Relaxed structures: NbZrTi2O8

In NbZrTi2O8, every Ti atom was replaced by Si, Ge or Sn. Each began in the structure of NbZrTi2O8, and the atoms and the lattice relaxed within its symmetry.

NbZrSn2O8 (P-4m2), held on the lattice of NbZrTi2O8, relaxed in PBEsol (VASP):
{"group": "P-4m2", "cell": {"a": 3.467, "c": 10.201}, "sites": [["Nb", "1d", 0, 0, 0.5], ["O", "2g", 0, 0.5, 0.1066], ["O", "2g", 0, 0.5, 0.3635], ["O", "2g", 0, 0.5, 0.6023], ["O", "2g", 0, 0.5, 0.8542], ["Sn", "2f", 0.5, 0.5, 0.2501], ["Zr", "1a", 0, 0, 0]]}
